Orthorhombic Mg5Zr2Ta2 from first principles

Mg5Zr2Ta2 was modelled from Mg5Zr4 (I4/mmm) by replacing 50% of the Zr by Ta in an ordered pattern.

Method
Structure relaxed by r2SCAN in our DFT code. Relaxed separately: the hybrid HSE06 (our DFT code), PBEsol (our DFT code) and the machine-learned potential PET-OMAD-S.

Computing times, on virtual CPUs of a shared AMD EPYC server
Method | k-points | One run
r2SCAN (our DFT code) | 8×8×8 | 1.8 min on 1 CPU
r2SCAN (VASP) | 8×8×8 | not given
PBEsol (our DFT code) | 8×8×8 | 72 s on 1 CPU
r2SCAN+rVV10 (VASP) | 8×8×8 | not given
HSE06 (our DFT code) | 8×8×8 | 41 s on 16 CPUs
HSEsol (our DFT code) | 8×8×8 | 55 s on 16 CPUs
PET-OMAD-S | n/a | under 1 s on 1 CPU
One run is the wall time to compute the 9-atom cell from scratch, at fixed geometry with those k-points, plus any analysis of its bands, orbitals and charges, which differs between methods.

HSE06 tends to make a metal's bands too wide and its moments too large, so a GGA is often nearer to measurement. The density of states is a broadened average over interpolated bands, and can be 20% or more from the value at the Fermi level itself.

Structure
The crystal is orthorhombic (Immm). Its primitive cell in fractional coordinates:
a, b, c = 7.447, 7.447, 7.447 Å; α, β, γ = 92.97°, 94.07°, 151.32°
Mg 0 0 0
Mg 0.3208 0.3374 0.6582
Mg 0.6792 0.6626 0.3418
Mg 0.3208 0.6626 0.9834
Mg 0.6792 0.3374 0.0166
Zr 0 0.3389 0.3389
Zr 0 0.6611 0.6611
Ta 0.3574 0 0.3574
Ta 0.6426 0 0.6426

Properties
Property | r2SCAN | HSE06 | PBEsol | PET-OMAD-S
Formation energy (eV/atom) | 0.120 | 0.109 | 0.124 | 0.137
Volume per atom (Å³) | 21.34 | 21.39 | 20.87 | 20.91
Bulk modulus (GPa) | 67 | 67 | 67 | 60
Density of states within 0.4 eV of E_F (states/eV per atom) | 0.62 | 0.47 | 0.67 | n/a
Shear modulus (GPa) | 44 | 47 | 41 | 31
Debye temperature from elasticity (K) | 328 | 341 | 317 | 278

It has no band gap in r2SCAN, and the states at the Fermi level are mainly Zr d and Ta d. It has none in HSE06 or HSEsol either. The force field EAM has no result, as it relaxes the crystal to another structure.

Stability
At 0 K, PBEsol finds no imaginary vibration at the zone centre. In r2SCAN it is unstable against its elements.